Relaxed structures: Sc2Pd

In Sc2Pd, one Sc atom in 16 (14-fold site) was replaced by Zr or La. All runs used one cell of 24 atoms, in which the atoms and the lattice relaxed.

Sc2Pd (Fd-3m), relaxed in GAM (VASP):
{"group": "Fd-3m", "origin": 2, "cell": {"a": 12.643}, "sites": [["Pd", "32e", 0.0381, 0.0381, 0.2119], ["Sc", "16c", 0, 0, 0], ["Sc", "48f", 0.0596, 0.375, 0.875]]}

Sc2Pd (Fd-3m), relaxed in r2SCAN+D3(BJ) (our DFT code):
{"group": "Fd-3m", "origin": 2, "cell": {"a": 12.366}, "sites": [["Pd", "32e", 0.0355, 0.0355, 0.2145], ["Sc", "16c", 0, 0, 0], ["Sc", "48f", 0.059, 0.375, 0.875]]}

Zr substituting for Sc (14-fold site) in Sc2Pd (Fd-3m), 1 in 16, relaxed in r2SCAN (our DFT code):
{"group": "Imm2", "cell": {"a": 8.797, "b": 8.823, "c": 12.428}, "sites": [["Pd", "4c", 0.1784, 0.5, 0.3404], ["Pd", "4c", 0.1821, 0, 0.4097], ["Pd", "4d", 0, 0.1775, 0.5914], ["Pd", "4d", 0, 0.3181, 0.1604], ["Sc", "2a", 0, 0, 0.1856], ["Sc", "2a", 0, 0, 0.8137], ["Sc", "2b", 0, 0.5, 0.5648], ["Sc", "4c", 0.2467, 0.5, 0.1244], ["Sc", "4d", 0, 0.2481, 0.3764], ["Sc", "8e", 0.1835, 0.1838, 0.9999], ["Sc", "8e", 0.1846, 0.3152, 0.7493], ["Zr", "2b", 0, 0.5, 0.9337]]}

Zr substituting for Sc (14-fold site) in Sc2Pd (Fd-3m), 1 in 16, relaxed in PBEsol (our DFT code):
{"group": "Imm2", "cell": {"a": 8.706, "b": 8.708, "c": 12.321}, "sites": [["Pd", "4c", 0.181, 0.5, 0.6594], ["Pd", "4c", 0.182, 0, 0.5909], ["Pd", "4d", 0, 0.1787, 0.4086], ["Pd", "4d", 0, 0.3172, 0.84], ["Sc", "2a", 0, 0, 0.1864], ["Sc", "2a", 0, 0, 0.8139], ["Sc", "2b", 0, 0.5, 0.435], ["Sc", "4c", 0.2469, 0.5, 0.8757], ["Sc", "4d", 0, 0.2499, 0.6238], ["Sc", "8e", 0.1842, 0.1847, 0.9999], ["Sc", "8e", 0.1853, 0.3147, 0.2506], ["Zr", "2b", 0, 0.5, 0.0659]]}

Zr substituting for Sc (14-fold site) in Sc2Pd (Fd-3m), 1 in 16, relaxed in GAM (VASP):
{"group": "Imm2", "cell": {"a": 8.932, "b": 8.953, "c": 12.612}, "sites": [["Pd", "4c", 0.1733, 0, 0.4119], ["Pd", "4c", 0.1738, 0.5, 0.3376], ["Pd", "4d", 0, 0.1737, 0.5879], ["Pd", "4d", 0, 0.3262, 0.1635], ["Sc", "2a", 0, 0, 0.1857], ["Sc", "2a", 0, 0, 0.8145], ["Sc", "2b", 0, 0.5, 0.9345], ["Sc", "4c", 0.2499, 0, 0.6241], ["Sc", "4d", 0, 0.2513, 0.3762], ["Sc", "8e", 0.1844, 0.3153, 0.7496], ["Sc", "8e", 0.185, 0.1839, 0.9999], ["Zr", "2b", 0, 0.5, 0.5651]]}

Zr substituting for Sc (14-fold site) in Sc2Pd (Fd-3m), 1 in 16, relaxed in r2SCAN+D3(BJ) (our DFT code):
{"group": "Imm2", "cell": {"a": 8.739, "b": 8.757, "c": 12.36}, "sites": [["Pd", "4c", 0.1786, 0.5, 0.34], ["Pd", "4c", 0.1812, 0, 0.41], ["Pd", "4d", 0, 0.177, 0.5911], ["Pd", "4d", 0, 0.3182, 0.1606], ["Sc", "2a", 0, 0, 0.1856], ["Sc", "2a", 0, 0, 0.8139], ["Sc", "2b", 0, 0.5, 0.5653], ["Sc", "4c", 0.2466, 0.5, 0.1244], ["Sc", "4d", 0, 0.2488, 0.3764], ["Sc", "8e", 0.1835, 0.1836, 0.9999], ["Sc", "8e", 0.1846, 0.3152, 0.7493], ["Zr", "2b", 0, 0.5, 0.9333]]}

La substituting for Sc (14-fold site) in Sc2Pd (Fd-3m), 1 in 16, relaxed in r2SCAN (our DFT code):
{"group": "Imm2", "cell": {"a": 8.833, "b": 8.951, "c": 12.488}, "sites": [["La", "2b", 0, 0.5, 0.9406], ["Pd", "4c", 0.169, 0, 0.4062], ["Pd", "4c", 0.181, 0.5, 0.3391], ["Pd", "4d", 0, 0.1881, 0.5883], ["Pd", "4d", 0, 0.3215, 0.1618], ["Sc", "2a", 0, 0, 0.1869], ["Sc", "2a", 0, 0, 0.82], ["Sc", "2b", 0, 0.5, 0.5665], ["Sc", "4c", 0.237, 0, 0.6268], ["Sc", "4d", 0, 0.2567, 0.3742], ["Sc", "8e", 0.1866, 0.1775, 0.0016], ["Sc", "8e", 0.1873, 0.312, 0.7467]]}

La substituting for Sc (14-fold site) in Sc2Pd (Fd-3m), 1 in 16, relaxed in PBEsol (our DFT code):
{"group": "Imm2", "cell": {"a": 8.75, "b": 8.838, "c": 12.355}, "sites": [["La", "2b", 0, 0.5, 0.9397], ["Pd", "4c", 0.1688, 0, 0.4071], ["Pd", "4c", 0.1814, 0.5, 0.3393], ["Pd", "4d", 0, 0.1856, 0.5882], ["Pd", "4d", 0, 0.3211, 0.1618], ["Sc", "2a", 0, 0, 0.1873], ["Sc", "2a", 0, 0, 0.8183], ["Sc", "2b", 0, 0.5, 0.5663], ["Sc", "4c", 0.2403, 0, 0.6264], ["Sc", "4d", 0, 0.2565, 0.3742], ["Sc", "8e", 0.1865, 0.1784, 0.0016], ["Sc", "8e", 0.1876, 0.3118, 0.7469]]}

La substituting for Sc (14-fold site) in Sc2Pd (Fd-3m), 1 in 16, relaxed in r2SCAN+D3(BJ) (our DFT code):
{"group": "Imm2", "cell": {"a": 8.776, "b": 8.884, "c": 12.409}, "sites": [["La", "2b", 0, 0.5, 0.9399], ["Pd", "4c", 0.1696, 0, 0.407], ["Pd", "4c", 0.1802, 0.5, 0.3392], ["Pd", "4d", 0, 0.1864, 0.5882], ["Pd", "4d", 0, 0.3213, 0.1621], ["Sc", "2a", 0, 0, 0.1864], ["Sc", "2a", 0, 0, 0.8196], ["Sc", "2b", 0, 0.5, 0.5664], ["Sc", "4c", 0.2387, 0, 0.6271], ["Sc", "4d", 0, 0.2558, 0.3743], ["Sc", "8e", 0.1865, 0.1778, 0.0014], ["Sc", "8e", 0.1872, 0.3121, 0.7466]]}
